Relaxed structures: Mo2C

The amount of B in Mo2C was varied, by putting it in place of one C atom in cells of 24 and 12 atoms. In each cell the atoms and the lattice relaxed.

B substituting for C in Mo2C (Pbcn), 12.5% B, relaxed in PBEsol (VASP):
24
Lattice="-4.7103 0 -5.1977 4.7105 0 -5.1978 4.7104 -6.0215 -0.0001" pbc="T T T"
Mo 3.514 -3.754 -8.206
Mo -1.137 -0.717 -8.235
Mo 5.868 -5.287 -7.378
Mo 1.197 -2.278 -7.38
C -0.002 -3.751 -6.499
C 4.712 -3.751 -6.496
B -2.355 -0.728 -6.497
C 2.355 -0.747 -6.497
Mo 3.58 -5.274 -5.574
Mo 8.264 -5.287 -5.617
Mo -1.193 -2.3 -5.595
Mo 3.514 -2.278 -5.614
Mo 1.197 -3.754 -4.788
Mo 5.921 -3.736 -4.788
Mo -3.573 -0.717 -4.759
Mo 1.156 -0.739 -4.785
C 2.356 -5.279 -3.893
C 7.065 -5.279 -3.904
C 0 -2.274 -3.898
C 4.711 -2.28 -3.898
Mo 3.5 -3.736 -3.009
Mo -1.156 -0.739 -3.012
Mo 5.841 -5.274 -2.223
Mo 1.193 -2.3 -2.202

B substituting for C in Mo2C (Pbcn), 25% B, relaxed in PBEsol (VASP):
12
Lattice="-4.7126 0 0.0002 0.0002 0 -5.2207 0 -6.0291 0" pbc="T T T"
Mo -3.502 -3.748 -4.812
Mo -3.576 -0.719 -4.78
C -2.356 -5.283 -3.915
C 0 -2.285 -3.916
Mo -1.137 -0.719 -3.051
Mo -1.21 -3.748 -3.019
Mo -3.581 -5.282 -2.225
Mo -3.521 -2.307 -2.209
C 0 -3.756 -1.305
B -2.356 -0.736 -1.305
Mo -1.132 -5.282 -0.385
Mo -1.192 -2.307 -0.401
